Computed properties of MnRh5Co2 (I4/mmm)

This crystal was modelled from MnRh5Cu2 (I4/mmm) by replacing Cu by Co.

We optimised the atoms and lattice with plane-wave PBEsol, keeping the symmetry. We then ran the hybrid HSE06 on the result. For comparison we relaxed it with the machine-learned potential MACE-MPA-0 and r2SCAN.

Computing times, on virtual CPUs of a shared Intel Xeon server
Method | k-points | One run
PBEsol | 10×10×10 | 2.6 min on 1 CPU
r2SCAN | 10×10×10 | 2.3 min on 1 CPU
HSE06 | 8×8×8 | 92 s on 16 CPUs
MACE-MPA-0 | n/a | under 1 s on 1 CPU
PBEsol+DMFT (w2dynamics) | 10×10×10 | not given
One run is the wall time to compute the 8-atom cell from scratch, at fixed geometry with those k-points, plus any analysis of its bands, orbitals and charges, which differs between methods. DMFT's k-points and times are for primitive cells, which can have fewer atoms, and one run covers its bands and all the iterations of its loop.

The formation energy's elemental references include antiferromagnetic fcc Mn. HSE06 tends to make a metal's bands too wide and its moments too large, so a GGA is often nearer to measurement. The density of states is a broadened average over interpolated bands, and can be 20% or more from the value at the Fermi level itself. The spins were started parallel, and another order may lie lower.

Tetragonal, I4/mmm (No. 139), with a = 3.722 Å, c = 14.511 Å
Mn 2a (0, 0, 0)
Co 4e (0, 0, 0.2504)
Rh 2b (0, 0, 1/2), 8g (0, 1/2, 0.1293)

Property | Method and value
Formation energy (eV/atom) | PBEsol gives 0.004, MACE-MPA-0 gives −0.030
Spin moment per atom (μB) | PBEsol gives 0.70, HSE06 gives 1.36, r2SCAN gives 1.26
Volume per atom (Å³) | PBEsol gives 12.56, MACE-MPA-0 gives 13.46
Bulk modulus (GPa) | PBEsol gives 243, MACE-MPA-0 gives 213
Density of states at E_F (states/eV per atom) | PBEsol gives 1.41, HSE06 gives 0.56, r2SCAN gives 1.01
Shear modulus (GPa) | PBEsol gives 144, MACE-MPA-0 gives 114
Debye temperature from elasticity (K) | PBEsol gives 506, MACE-MPA-0 gives 457
Highest phonon at Γ (cm⁻¹) | PBEsol gives 258, MACE-MPA-0 gives 226

It has no band gap in PBEsol, and the states at the Fermi level are mainly Rh d and Co d. It has none in HSE06 either. Dynamical mean-field theory (PBEsol+DMFT in w2dynamics; U = 7.3 eV and J = 0.88 eV on Co d; U = 6 eV and J = 0.76 eV on Mn d; U = 4.5 eV and J = 0.67 eV on Rh d) describes the paramagnet at 600 K. Such results depend on U and J. The paramagnet is a metal whose carriers scatter off the localised d electrons of Mn, so no mass enhancement is given. It has unscreened d moments of up to 3.0 μB.

At 0 K, PBEsol finds no imaginary vibration at the zone centre.